K3Ta2NbO9 (Cmmm)

The starting structure is that of KTaO3 (Pm-3m), with 1/3 of the Ta replaced by Nb in one ordered arrangement.

Method
The geometry is from HSE06 (our DFT code, 420 eV cutoff) under symmetry constraints. Values from r2SCAN (our DFT code) and the machine-learned potential SevenNet-l3i5 follow a separate relaxation.

Computing times, on virtual CPUs of a shared AMD EPYC server
Method | k-points | One run
HSE06 (our DFT code) | 5×5×6 | 58 s on 4 CPUs
HSE06 (VASP) | 3×3×4 | not given
r2SCAN (our DFT code) | 5×5×6 | 58 s on 1 CPU
revTPSS (VASP) | 5×5×6 | not given
mTASK (VASP) | 5×5×6 | not given
r2SCANh (our DFT code) | 3×3×4 | 69 s on 2 CPUs
SevenNet-l3i5 | n/a | under 1 s on 1 CPU
One run is the wall time to compute the 15-atom cell from scratch, at fixed geometry with those k-points, plus any analysis of its bands, orbitals and charges, which differs between methods. Semilocal runs correct the energies, forces and stresses of HSE06 (VASP) and r2SCANh (our DFT code) for a coarse k-mesh, and a single run's time leaves them out.

Structure
The crystal is orthorhombic (Cmmm). Its primitive cell in POSCAR format:
K3Ta2NbO9
1.0
2.8175 -8.4525 0
2.8175 8.4525 0
0 0 3.9845
O K Nb Ta
9 3 1 2
Direct
0.1665 0.333 0
0.333 0.1665 0
0 0 0.5
0.5 0 0
0.667 0.8335 0
0.3334 0.6666 0.5
0.8335 0.667 0
0 0.5 0
0.6666 0.3334 0.5
0.5 0.5 0.5
0.8338 0.1662 0.5
0.1662 0.8338 0.5
0 0 0
0.3333 0.6667 0
0.6667 0.3333 0

Ta has 6 O at 1.99 Å; Nb has 6 O at 1.99 Å.

Properties
Property | HSE06 | r2SCAN | SevenNet-l3i5
Band gap (eV) | 3.29 | 2.34 | n/a
Formation energy (eV/atom) | −2.687 | −2.873 | −2.591
Volume per atom (Å³) | 12.65 | 12.73 | 13.18
Harmonic-mean electron mass (m_e) | n/a | 0.434 | n/a
Highest TO phonon at Γ (cm⁻¹) | n/a | n/a | 815

In HSE06 the gap is indirect; the conduction edge is mainly Ta d and Nb d.

Experiment
A sample of this composition has been made, with a cell that fits Pm-3m (Wang et al., 2008).

Stability
At 0 K, PBEsol in our DFT code finds it unstable, with imaginary vibration at the zone centre (down to 142i cm⁻¹).